Relaxed structures: NiO

In NiO, every Ni atom was replaced by Mn, Co, Zn or Pd. Each began in the structure of NiO, and the atoms and the lattice relaxed within its symmetry.

NiO (P42/mmc), relaxed in LDA (SIESTA):
{"group": "P4_2/mmc", "cell": {"a": 2.738, "c": 4.963}, "sites": [["Ni", "2c", 0, 0.5, 0], ["O", "2f", 0.5, 0.5, 0.25]]}

PdO (P42/mmc), held on the lattice of NiO, relaxed in PBEsol (VASP):
{"group": "P4_2/mmc", "cell": {"a": 2.782, "c": 4.961}, "sites": [["O", "2f", 0.5, 0.5, 0.25], ["Pd", "2c", 0, 0.5, 0]]}

PdO (P42/mmc), held on the lattice of NiO, relaxed in LDA (SIESTA):
{"group": "P4_2/mmc", "cell": {"a": 2.738, "c": 4.962}, "sites": [["O", "2f", 0.5, 0.5, 0.25], ["Pd", "2c", 0, 0.5, 0]]}
